Relaxed structures: MoP

A uniaxial stress strained MoP along [11-20]. Positive strain is tensile. The atoms and the rest of the lattice relaxed, so that the only stress is the imposed one.

MoP (P-6m2), -0.8% uniaxial strain along [11-20], relaxed in PBE (VASP):
{"group": "Amm2", "cell": {"a": 3.201, "b": 3.215, "c": 5.625}, "sites": [["Mo", "2a", 0, 0, 0.9995], ["P", "2b", 0.5, 0, 0.6671]]}

MoP (P-6m2), +0.8% uniaxial strain along [11-20], relaxed in PBE (VASP):
{"group": "Amm2", "cell": {"a": 3.189, "b": 3.267, "c": 5.602}, "sites": [["Mo", "2a", 0, 0, 0.9995], ["P", "2b", 0.5, 0, 0.3338]]}

MoP (P-6m2), +1.6% uniaxial strain along [11-20], relaxed in PBE (VASP):
{"group": "Amm2", "cell": {"a": 3.183, "b": 3.293, "c": 5.591}, "sites": [["Mo", "2a", 0, 0, 0.9991], ["P", "2b", 0.5, 0, 0.3343]]}

MoP (P-6m2), +1.6% uniaxial strain along [11-20], other dimensions held, relaxed in PBE (VASP):
{"group": "Amm2", "cell": {"a": 3.195, "b": 3.293, "c": 5.614}, "sites": [["Mo", "2a", 0, 0, 0.9993], ["P", "2b", 0.5, 0, 0.3341]]}
